Relaxed structures: LiMnVF6

In LiMnVF6, every Li atom was replaced by Na or Cu. Each began in the structure of LiMnVF6, and the atoms and the lattice relaxed within its symmetry.

NaMnVF6 (P42nm), spin-polarized, relaxed in PBEsol (Quantum ESPRESSO):
{"group": "P4_2nm", "cell": {"a": 4.86, "c": 9.688}, "sites": [["F", "4c", 0.1787, 0.8213, 0.8223], ["F", "4c", 0.1988, 0.8012, 0.5207], ["F", "4c", 0.2189, 0.7811, 0.1551], ["Mn", "2a", 0, 0, 0.0017], ["Na", "2a", 0, 0, 0.3326], ["V", "2a", 0, 0, 0.6657]]}

CuMnVF6 (P42nm), spin-polarized, relaxed in PBEsol (Quantum ESPRESSO):
{"group": "P4_2nm", "cell": {"a": 4.763, "c": 9.671}, "sites": [["Cu", "2a", 0, 0, 0.3298], ["F", "4c", 0.1896, 0.8104, 0.8243], ["F", "4c", 0.1942, 0.8058, 0.5141], ["F", "4c", 0.2109, 0.7891, 0.1608], ["Mn", "2a", 0, 0, 0.0009], ["V", "2a", 0, 0, 0.6672]]}
